Relaxed structures: Co2Ni

In Co2Ni, every Co atom was replaced by Al, Ru or Ir. Each began in the structure of Co2Ni, and the atoms and the lattice relaxed within its symmetry.

Co2Ni (Pnma), spin-polarized, relaxed in r2SCAN (VASP):
{"group": "Pnma", "cell": {"a": 4.911, "b": 3.531, "c": 7.364}, "sites": [["Co", "4c", 0.1236, 0.25, 0.0844], ["Co", "4c", 0.1247, 0.25, 0.7534], ["Ni", "4c", 0.1229, 0.25, 0.419]]}

Al2Ni (Pnma), relaxed in r2SCAN (VASP):
{"group": "Pnma", "cell": {"a": 5.096, "b": 3.975, "c": 7.738}, "sites": [["Al", "4c", 0.0667, 0.25, 0.6865], ["Al", "4c", 0.1694, 0.25, 0.0396], ["Ni", "4c", 0.2241, 0.25, 0.3505]]}

Al2Ni (Pnma), relaxed in PBEsol (VASP):
{"group": "Pnma", "cell": {"a": 5.179, "b": 3.946, "c": 7.741}, "sites": [["Al", "4c", 0.0634, 0.25, 0.6846], ["Al", "4c", 0.1675, 0.25, 0.0402], ["Ni", "4c", 0.2295, 0.25, 0.3501]]}

Ru2Ni (Pnma), relaxed in PBEsol (VASP):
{"group": "Pnma", "cell": {"a": 5.2, "b": 3.666, "c": 7.838}, "sites": [["Ni", "4c", 0.1239, 0.25, 0.4119], ["Ru", "4c", 0.1256, 0.25, 0.7537], ["Ru", "4c", 0.1278, 0.25, 0.0811]]}

Ir2Ni (Pnma), relaxed in r2SCAN (VASP):
{"group": "Pnma", "cell": {"a": 5.303, "b": 3.762, "c": 7.917}, "sites": [["Ir", "4c", 0.1137, 0.25, 0.747], ["Ir", "4c", 0.1383, 0.25, 0.0789], ["Ni", "4c", 0.1297, 0.25, 0.4124]]}

Ir2Ni (Pnma), relaxed in PBEsol (VASP):
{"group": "Pnma", "cell": {"a": 5.278, "b": 3.741, "c": 7.887}, "sites": [["Ir", "4c", 0.1157, 0.25, 0.7479], ["Ir", "4c", 0.1372, 0.25, 0.0794], ["Ni", "4c", 0.1295, 0.25, 0.4121]]}

Ru2Ni (Pnma), held on the lattice of Co2Ni, relaxed in r2SCAN (VASP):
{"group": "Pnma", "cell": {"a": 4.912, "b": 3.53, "c": 7.367}, "sites": [["Ni", "4c", 0.1275, 0.25, 0.4128], ["Ru", "4c", 0.1197, 0.25, 0.7476], ["Ru", "4c", 0.1332, 0.25, 0.08]]}

Ru2Ni (Pnma), held on the lattice of Co2Ni, relaxed in PBEsol (VASP):
{"group": "Pnma", "cell": {"a": 4.883, "b": 3.468, "c": 7.339}, "sites": [["Ni", "4c", 0.126, 0.25, 0.4134], ["Ru", "4c", 0.1213, 0.25, 0.7483], ["Ru", "4c", 0.1323, 0.25, 0.0802]]}
